Relaxed structures: Sb2Se2Te

The amount of Bi in Sb2Se2Te was varied, by putting it in place of one Te atom in cells of 35 and 20 atoms. In each cell the atoms and the lattice relaxed.

Bi substituting for Te in Sb2Se2Te (R3m), 14.3% Bi, relaxed in r2SCAN+D3(BJ) (VASP):
{"group": "R3", "cell": {"a": 10.864, "c": 29.642}, "sites": [["Bi", "3a", 0, 0, 0.3747], ["Sb", "3a", 0, 0, 0.1796], ["Sb", "3a", 0, 0, 0.9692], ["Sb", "9b", 0.0437, 0.8093, 0.848], ["Sb", "9b", 0.0456, 0.8085, 0.6347], ["Sb", "9b", 0.1444, 0.423, 0.1794], ["Sb", "9b", 0.1474, 0.4348, 0.9772], ["Se", "3a", 0, 0, 0.5763], ["Se", "3a", 0, 0, 0.7959], ["Se", "9b", 0.0478, 0.8094, 0.4615], ["Se", "9b", 0.0487, 0.8077, 0.2405], ["Se", "9b", 0.1408, 0.4348, 0.7957], ["Se", "9b", 0.1475, 0.4302, 0.5724], ["Te", "9b", 0.0445, 0.8097, 0.03], ["Te", "9b", 0.1456, 0.4324, 0.3633]]}

Bi substituting for Te in Sb2Se2Te (R3m), 14.3% Bi, relaxed in rev-vdW-DF2 (VASP):
{"group": "R3", "cell": {"a": 10.961, "c": 29.209}, "sites": [["Bi", "3a", 0, 0, 0.3767], ["Sb", "3a", 0, 0, 0.179], ["Sb", "3a", 0, 0, 0.9708], ["Sb", "9b", 0.046, 0.809, 0.6369], ["Sb", "9b", 0.0464, 0.8101, 0.847], ["Sb", "9b", 0.1431, 0.4251, 0.1785], ["Sb", "9b", 0.1476, 0.4346, 0.9767], ["Se", "3a", 0, 0, 0.5751], ["Se", "3a", 0, 0, 0.7936], ["Se", "9b", 0.048, 0.8099, 0.2405], ["Se", "9b", 0.0488, 0.8097, 0.459], ["Se", "9b", 0.1414, 0.4307, 0.793], ["Se", "9b", 0.1461, 0.4288, 0.5729], ["Te", "9b", 0.0454, 0.8096, 0.0324], ["Te", "9b", 0.1443, 0.4317, 0.366]]}

Bi substituting for Te in Sb2Se2Te (R3m), 14.3% Bi, relaxed in LDA (SIESTA):
{"group": "R3", "cell": {"a": 10.902, "c": 28.422}, "sites": [["Bi", "3a", 0, 0, 0.9486], ["Sb", "3a", 0, 0, 0.5441], ["Sb", "3a", 0, 0, 0.7496], ["Sb", "9b", 0.0465, 0.8086, 0.2101], ["Sb", "9b", 0.0475, 0.8106, 0.4173], ["Sb", "9b", 0.1428, 0.4262, 0.7495], ["Sb", "9b", 0.1464, 0.4335, 0.5483], ["Se", "3a", 0, 0, 0.146], ["Se", "3a", 0, 0, 0.3626], ["Se", "9b", 0.0475, 0.8101, 0.8116], ["Se", "9b", 0.0487, 0.8098, 0.0284], ["Se", "9b", 0.1418, 0.4293, 0.3621], ["Se", "9b", 0.1461, 0.4287, 0.1443], ["Te", "9b", 0.0461, 0.8095, 0.6064], ["Te", "9b", 0.1436, 0.4313, 0.9397]]}

Bi substituting for Te in Sb2Se2Te (R3m), 25% Bi, relaxed in r2SCAN+D3(BJ) (VASP):
{"group": "R3m", "cell": {"a": 8.212, "c": 29.152}, "sites": [["Bi", "3a", 0, 0, 0.6985], ["Sb", "3a", 0, 0, 0.103], ["Sb", "3a", 0, 0, 0.8944], ["Sb", "9b", 0.0001, 0.5001, 0.8907], ["Sb", "9b", 0.1696, 0.3393, 0.4295], ["Se", "3a", 0, 0, 0.2778], ["Se", "3a", 0, 0, 0.5008], ["Se", "9b", 0.167, 0.334, 0.6116], ["Se", "9b", 0.1671, 0.3342, 0.8314], ["Te", "9b", 0.0015, 0.5008, 0.7064]]}

Bi substituting for Te in Sb2Se2Te (R3m), 25% Bi, relaxed in rev-vdW-DF2 (VASP):
{"group": "R3m", "cell": {"a": 8.286, "c": 28.84}, "sites": [["Bi", "3a", 0, 0, 0.6964], ["Sb", "3a", 0, 0, 0.1002], ["Sb", "3a", 0, 0, 0.894], ["Sb", "9b", 0.167, 0.3341, 0.2253], ["Sb", "9b", 0.1696, 0.3392, 0.4292], ["Se", "3a", 0, 0, 0.2804], ["Se", "3a", 0, 0, 0.5003], ["Se", "9b", 0.0008, 0.5004, 0.4982], ["Se", "9b", 0.0011, 0.5005, 0.2806], ["Te", "9b", 0.0001, 0.5001, 0.704]]}

Bi substituting for Te in Sb2Se2Te (R3m), 25% Bi, relaxed in LDA (SIESTA):
{"group": "R3m", "cell": {"a": 8.237, "c": 28.22}, "sites": [["Bi", "3a", 0, 0, 0.6957], ["Sb", "3a", 0, 0, 0.0985], ["Sb", "3a", 0, 0, 0.894], ["Sb", "9b", 0.167, 0.3341, 0.2261], ["Sb", "9b", 0.1692, 0.3384, 0.4287], ["Se", "3a", 0, 0, 0.2823], ["Se", "3a", 0, 0, 0.5004], ["Se", "9b", 0.0007, 0.5003, 0.4983], ["Se", "9b", 0.0008, 0.5004, 0.2823], ["Te", "9b", 0.1671, 0.3341, 0.0355]]}
